Relaxed structures: SrZrO3

The crystal structure of SrZrO3 was changed from Pnma to Pm-3m or P4/mbm. The composition was held, and the atoms and the lattice relaxed within each structure's symmetry.

SrZrO3 (Pnma), relaxed in PBEsol (VASP):
{"group": "Pnma", "cell": {"a": 5.821, "b": 8.172, "c": 5.766}, "sites": [["O", "4c", 0.02, 0.75, 0.0768], ["O", "8d", 0.214, 0.5407, 0.7138], ["Sr", "4c", 0.0326, 0.25, 0.4925], ["Zr", "4a", 0, 0, 0]]}

SrZrO3 (Pnma), relaxed in LDA (SIESTA):
{"group": "Pnma", "cell": {"a": 5.775, "b": 8.107, "c": 5.727}, "sites": [["O", "4c", 0.02, 0.75, 0.0776], ["O", "8d", 0.214, 0.5412, 0.7139], ["Sr", "4c", 0.0329, 0.25, 0.4923], ["Zr", "4a", 0, 0, 0]]}

SrZrO3 (Pm-3m), unstable to distortion according to a learned potential, relaxed in PBEsol (VASP):
{"group": "Pm-3m", "cell": {"a": 4.134}, "sites": [["O", "3d", 0, 0, 0.5], ["Sr", "1b", 0.5, 0.5, 0.5], ["Zr", "1a", 0, 0, 0]]}

SrZrO3 (P4/mbm), unstable to distortion according to a learned potential, relaxed in PBEsol (VASP):
{"group": "P4/mbm", "cell": {"a": 5.748, "c": 4.173}, "sites": [["O", "2a", 0, 0, 0], ["O", "4h", 0.1923, 0.3077, 0.5], ["Sr", "2d", 0, 0.5, 0], ["Zr", "2b", 0, 0, 0.5]]}

SrZrO3 (P4/mbm), unstable to distortion according to a learned potential, relaxed in LDA (SIESTA):
{"group": "P4/mbm", "cell": {"a": 5.695, "c": 4.147}, "sites": [["O", "2a", 0, 0, 0], ["O", "4h", 0.1906, 0.3094, 0.5], ["Sr", "2d", 0, 0.5, 0], ["Zr", "2b", 0, 0, 0.5]]}
